Relaxed structures: Ni7As2Te

Films of Ni7As2Te with (100) faces were cut to different thicknesses. Each has the bulk's composition, and bare surfaces. Indices refer to the conventional cell of the ordered crystal (I4/mmm). The in-plane lattice was held at the bulk's, and all atoms relaxed.

Ni7As2Te (I4/mmm), relaxed in PBEsol:
{"group": "I4/mmm", "cell": {"a": 3.812, "c": 17.731}, "sites": [["As", "4e", 0, 0, 0.1736], ["Ni", "2a", 0, 0, 0], ["Ni", "4d", 0, 0.5, 0.25], ["Ni", "8g", 0, 0.5, 0.0997], ["Te", "2b", 0, 0, 0.5]]}

The (100) surface of Ni7As2Te (I4/mmm), 3.8 Å film, relaxed in r2SCAN:
20
Lattice="17.7843 0 0 0 3.8311 0 0 0 14.9058" pbc="T T F"
Te 0 1.916 6.089
Ni 2.114 0 6.385
Ni 15.67 0 6.385
As 5.921 1.916 6.433
As 11.863 1.916 6.433
Ni 4.639 0 6.757
Ni 13.145 0 6.757
Ni 7.104 0 7.046
Ni 10.68 0 7.046
Ni 8.892 1.916 7.253
Ni 0 0 7.653
Ni 1.788 1.916 7.859
Ni 15.996 1.916 7.859
Ni 4.253 1.916 8.149
Ni 13.531 1.916 8.149
As 2.971 0 8.473
As 14.813 0 8.473
Ni 6.778 1.916 8.521
Ni 11.006 1.916 8.521
Te 8.892 0 8.817

The (100) surface of Ni7As2Te (I4/mmm), 3.8 Å film, relaxed in PBEsol:
20
Lattice="17.7312 0 0 0 3.8116 0 0 0 14.9058" pbc="T T F"
Te 0 1.906 6.17
Ni 2.076 0 6.434
Ni 15.655 0 6.434
As 5.883 1.906 6.394
As 11.848 1.906 6.394
Ni 4.606 0 6.753
Ni 13.126 0 6.753
Ni 7.08 0 6.979
Ni 10.652 0 6.979
Ni 8.866 1.906 7.148
Ni 0 0 7.758
Ni 1.786 1.906 7.926
Ni 15.945 1.906 7.926
Ni 4.26 1.906 8.153
Ni 13.471 1.906 8.153
As 2.983 0 8.511
As 14.749 0 8.511
Ni 6.789 1.906 8.472
Ni 10.942 1.906 8.472
Te 8.866 0 8.736

The (100) surface of Ni7As2Te (I4/mmm), 5.7 Å film, relaxed in r2SCAN:
30
Lattice="17.7843 0 0 0 3.8311 0 0 0 16.8115" pbc="T T F"
Te 0 1.916 5.734
As 5.771 1.916 6.404
As 12.013 1.916 6.404
Ni 1.386 0 6.632
Ni 16.398 0 6.632
Ni 7.044 0 6.714
Ni 10.741 0 6.714
Ni 4.571 0 6.835
Ni 13.214 0 6.835
Ni 8.892 1.916 6.818
Ni 0 0 8.406
As 2.889 0 8.406
Te 8.892 0 8.406
As 14.895 0 8.406
Ni 1.49 1.916 8.406
Ni 4.31 1.916 8.406
Ni 6.909 1.916 8.406
Ni 10.875 1.916 8.406
Ni 13.475 1.916 8.406
Ni 16.294 1.916 8.406
Ni 4.571 0 9.976
Ni 13.214 0 9.976
Ni 8.892 1.916 9.993
Ni 7.044 0 10.098
Ni 10.741 0 10.098
Ni 1.386 0 10.179
Ni 16.398 0 10.179
As 5.771 1.916 10.407
As 12.013 1.916 10.407
Te 0 1.916 11.077

The (100) surface of Ni7As2Te (I4/mmm), 5.7 Å film, relaxed in PBEsol:
30
Lattice="17.7312 0 0 0 3.8116 0 0 0 16.8115" pbc="T T F"
Te 0 1.906 5.938
As 5.803 1.906 6.383
As 11.928 1.906 6.383
Ni 1.469 0 6.658
Ni 7.072 0 6.682
Ni 10.659 0 6.682
Ni 16.262 0 6.658
Ni 4.612 0 6.844
Ni 13.119 0 6.844
Ni 8.866 1.906 6.796
Ni 0 0 8.406
As 2.941 0 8.406
Te 8.866 0 8.406
As 14.79 0 8.406
Ni 1.506 1.906 8.406
Ni 4.349 1.906 8.406
Ni 6.9 1.906 8.406
Ni 10.831 1.906 8.406
Ni 13.382 1.906 8.406
Ni 16.225 1.906 8.406
Ni 4.612 0 9.967
Ni 13.119 0 9.967
Ni 8.866 1.906 10.015
Ni 7.072 0 10.129
Ni 10.659 0 10.129
Ni 1.469 0 10.153
Ni 16.262 0 10.153
As 5.803 1.906 10.429
As 11.928 1.906 10.429
Te 0 1.906 10.874

The (100) surface of Ni7As2Te (I4/mmm), 7.6 Å film, relaxed in r2SCAN:
40
Lattice="17.7843 0 0 0 3.8311 0 0 0 18.7173" pbc="T T F"
Te 0 1.916 5.265
Ni 1.198 0 6.309
Ni 16.586 0 6.309
Ni 7.665 0 6.518
Ni 10.119 0 6.518
As 6.483 1.916 6.753
As 11.301 1.916 6.753
As 3.169 0 7.434
As 14.616 0 7.434
Ni 8.892 1.916 7.383
Ni 5.446 0 7.656
Ni 12.338 0 7.656
Ni 1.68 1.916 7.807
Ni 16.104 1.916 7.807
Ni 0 0 8.358
Ni 4.046 1.916 8.64
Ni 13.739 1.916 8.64
Te 8.892 0 8.929
Ni 6.53 1.916 9.113
Ni 11.254 1.916 9.113
Ni 2.362 0 9.605
Ni 15.422 0 9.605
Te 0 1.916 9.788
Ni 4.847 0 10.077
Ni 12.938 0 10.077
Ni 8.892 1.916 10.359
Ni 7.212 0 10.91
Ni 10.572 0 10.91
Ni 3.446 1.916 11.061
Ni 14.338 1.916 11.061
Ni 0 0 11.334
As 5.724 1.916 11.283
As 12.061 1.916 11.283
As 2.409 0 11.964
As 15.375 0 11.964
Ni 1.227 1.916 12.199
Ni 16.557 1.916 12.199
Ni 7.694 1.916 12.408
Ni 10.09 1.916 12.408
Te 8.892 0 13.452

The (100) surface of Ni7As2Te (I4/mmm), 7.6 Å film, relaxed in PBEsol:
40
Lattice="17.7312 0 0 0 3.8116 0 0 0 18.7173" pbc="T T F"
Te 0 1.906 5.315
Ni 1.205 0 6.322
Ni 16.526 0 6.322
Ni 7.641 0 6.508
Ni 10.091 0 6.508
As 6.456 1.906 6.768
As 11.275 1.906 6.768
As 3.171 0 7.443
As 14.56 0 7.443
Ni 8.866 1.906 7.375
Ni 5.449 0 7.685
Ni 12.282 0 7.685
Ni 1.672 1.906 7.813
Ni 16.06 1.906 7.813
Ni 0 0 8.359
Ni 4.042 1.906 8.638
Ni 13.689 1.906 8.638
Te 8.866 0 8.918
Ni 6.541 1.906 9.118
Ni 11.19 1.906 9.118
Ni 2.324 0 9.599
Ni 15.407 0 9.599
Te 0 1.906 9.8
Ni 4.824 0 10.079
Ni 12.907 0 10.079
Ni 8.866 1.906 10.358
Ni 7.194 0 10.904
Ni 10.537 0 10.904
Ni 3.417 1.906 11.033
Ni 14.315 1.906 11.033
Ni 0 0 11.343
As 5.695 1.906 11.274
As 12.036 1.906 11.274
As 2.409 0 11.949
As 15.322 0 11.949
Ni 1.225 1.906 12.209
Ni 16.506 1.906 12.209
Ni 7.66 1.906 12.396
Ni 10.071 1.906 12.396
Te 8.866 0 13.402
